Relaxed structures: Ir

In pure Ir, one Ir atom in 27 was replaced by Co or Pt. All runs used one cell of 27 atoms, in which the atoms and the lattice relaxed.

Pt substituting for Ir in Ir (Fm-3m), 1 in 27, relaxed in r2SCAN (VASP):
{"group": "Fm-3m", "cell": {"a": 11.567}, "sites": [["Ir", "24e", 0, 0, 0.3333], ["Ir", "32f", "1/6", "1/6", "1/3"], ["Ir", "48h", 0, 0.168, 0.168], ["Pt", "4a", 0, 0, 0]]}
